Relaxed structures: LiCoAs

The amount of Ga in LiCoAs was varied, by putting it in place of one Li atom in cells of 24 and 12 atoms. In each cell the atoms and the lattice relaxed.

LiCoAs (P4/nmm), relaxed in PBEsol (VASP):
{"group": "P4/nmm", "origin": 2, "cell": {"a": 3.691, "c": 6.067}, "sites": [["As", "2c", 0.25, 0.25, 0.231], ["Co", "2a", 0.25, 0.75, 0], ["Li", "2c", 0.25, 0.25, 0.6691]]}

LiCoAs (P4/nmm), relaxed in r2SCAN (VASP):
{"group": "P4/nmm", "origin": 2, "cell": {"a": 3.706, "c": 6.109}, "sites": [["As", "2c", 0.25, 0.25, 0.229], ["Co", "2a", 0.25, 0.75, 0], ["Li", "2c", 0.25, 0.25, 0.6677]]}

Ga substituting for Li in LiCoAs (P4/nmm), 12.5% Ga, spin-polarized, relaxed in PBEsol (VASP):
{"group": "I4mm", "cell": {"a": 7.466, "c": 11.9}, "sites": [["As", "2a", 0, 0, 0.3786], ["As", "2a", 0, 0, 0.8602], ["As", "4b", 0, 0.5, 0.3638], ["As", "8c", 0.2405, 0.2405, 0.1332], ["Co", "8d", 0, 0.2443, 0.2567], ["Co", "8d", 0, 0.2508, 0.7429], ["Ga", "2a", 0, 0, 0.5975], ["Li", "2a", 0, 0, 0.0809], ["Li", "4b", 0, 0.5, 0.0849], ["Li", "8c", 0.2424, 0.2424, 0.9135]]}

Ga substituting for Li in LiCoAs (P4/nmm), 25% Ga, spin-polarized, relaxed in PBEsol (VASP):
12
Lattice="-3.79 3.79 0 -3.79 -3.79 0 3.79 0 5.8166" pbc="T T T"
As -3.79 -1.895 1.375
As -3.79 1.895 1.361
Li -5.685 0 1.867
Li -1.895 0 1.867
Li 0 -1.895 3.914
Ga 0 1.895 4.043
As -1.895 0 4.433
As 1.895 0 4.433
Co -1.895 -1.895 5.81
Co -3.79 0 5.81
Co 0 0 5.81
Co -1.895 1.895 5.81

Ga substituting for Li in LiCoAs (P4/nmm), 25% Ga, spin-polarized, relaxed in r2SCAN (VASP) (doubtful):
12
Lattice="-3.8573 3.8573 0 -3.8573 -3.8573 0 3.8573 0 5.7582" pbc="T T T"
As -3.857 1.929 1.304
As -3.857 -1.929 1.37
Li -5.786 0 1.836
Li -1.929 0 1.836
Li 0 -1.929 3.855
Ga 0 1.929 4.041
As -1.929 0 4.42
As 1.929 0 4.42
Co -1.925 -1.929 5.746
Co -3.857 0.004 5.746
Co 0 -0.004 5.746
Co -1.932 1.929 5.746
